Computed properties of NiRh3Si8 (Pm-3m)

This crystal was built from NiSi2 (Fm-3m) by replacing 75% of the Ni by Rh in an ordered pattern.

How was it computed?
VASP relaxed the cell in r2SCAN, with PBE PAW potentials (Si, Ni, Rh_pv), a 450 eV cutoff, Gaussian smearing of 0.1 eV. A copy was also relaxed with PBEsol (VASP).

Computing times, on virtual CPUs of a shared Intel Xeon server
Method | k-points | One run
r2SCAN (VASP) | 6×6×6 | 5.2 min on 1 CPU
PBEsol (VASP) | 6×6×6 | 96 s on 1 CPU
One run is the wall time to compute the 12-atom cell from scratch, at fixed geometry with those k-points, plus any analysis of its bands, orbitals and charges, which differs between methods.

r2SCAN: This metal's shear constants change too much with the k-mesh or smearing to give. The properties listed below are for a state with no moment on Ni. The thermal expansion is from quasi-harmonic theory to first order, for the perfect crystal. Against 74 measured crystals, r2SCAN's mean coefficient was typically 10% off, and one time in ten 30% or more. PBEsol's was no worse, at 9% and 21%. The phonons were computed in supercells, with k-meshes of their own and a smearing of 0.3 eV. The learned potential's expansion is only a rough guide: typically 10% off PBEsol's, and at times a third or more. A metal's electrons add a small part, which the learned potential leaves out. The heat capacity is that of harmonic phonons and any free electrons at the static lattice, with the work of expansion. Against 65 measured crystals, the heat capacity in r2SCAN or PBEsol was typically 1.5% off, and one time in ten 5% or more.

What does the calculation predict?
Formation energy (eV/atom): r2SCAN gives −0.485, PBEsol gives −0.564
Volume per atom (Å³): r2SCAN gives 14.45, PBEsol gives 14.40
Mean linear thermal expansion coefficient at 300 K (10⁻⁶/K): r2SCAN gives 7.99, PBEsol gives 7.65
Heat capacity at constant pressure at 300 K (J/(K·mol of atoms)): r2SCAN gives 22.1, PBEsol gives 22.2

It has no band gap in r2SCAN.

What is known of its stability?
At 0 K, r2SCAN finds no imaginary vibration at the zone centre.

Where are the atoms?
data_NiRh3Si8
_symmetry_space_group_name_H-M 'Pm-3m'
_symmetry_Int_Tables_number 221
_cell_length_a 5.576
_cell_length_b 5.576
_cell_length_c 5.576
_cell_angle_alpha 90
_cell_angle_beta 90
_cell_angle_gamma 90
loop_
_atom_site_label
_atom_site_fract_x
_atom_site_fract_y
_atom_site_fract_z
Si1 0.26 0.26 0.26
Rh1 0 0 0.5
Ni1 0.5 0.5 0.5